Cu2IrGa (Fm-3m)

This crystal was derived from Fe2CoGa (Fm-3m) by replacing Fe by Cu, then replacing Co by Ir.

VASP relaxed the cell in PBEsol, with PBE PAW potentials (Cu, Ga_d, Ir), a 500 eV cutoff, Gaussian smearing of 0.1 eV. A copy was also relaxed with the machine-learned potential PET-OMat-S.

Computing times, on virtual CPUs of a shared server
Method | k-points | One run
PBEsol (VASP) | 11×11×11 | 41 s on 1 CPU
PET-OMat-S | n/a | under 1 s on 1 CPU
One run is the wall time to compute the 4-atom cell from scratch, at fixed geometry with those k-points, plus any analysis of its bands, orbitals and charges, which differs between methods.

A machine-learned potential finds that this structure, once disturbed, distorts and gains at least 142 meV per atom. The density of states is a broadened average over interpolated bands, and can be 20% or more from the value at the Fermi level itself. The Fermi velocity is from interpolated bands, which at times puts it 10 to 20% too low.

data_Cu2IrGa
_symmetry_space_group_name_H-M 'Fm-3m'
_symmetry_Int_Tables_number 225
_cell_length_a 5.893
_cell_length_b 5.893
_cell_length_c 5.893
_cell_angle_alpha 90
_cell_angle_beta 90
_cell_angle_gamma 90
loop_
_atom_site_label
_atom_site_fract_x
_atom_site_fract_y
_atom_site_fract_z
Cu1 0.25 0.25 0.25
Ir1 0 0 0
Ga1 0 0 0.5

At 0 K, PET-OMat-S finds it unstable against strain.

Method | Formation energy (eV/atom) | Volume per atom (Å³) | Density of states at E_F (states/eV per atom) | Mean Fermi velocity (10⁵ m/s)
PBEsol | 0.016 | 12.79 | 0.45 | 6.8
PET-OMat-S | 0.022 | 13.29 | n/a | n/a

It has no band gap in PBEsol, and the states at the Fermi level are mainly Ir d and Cu d.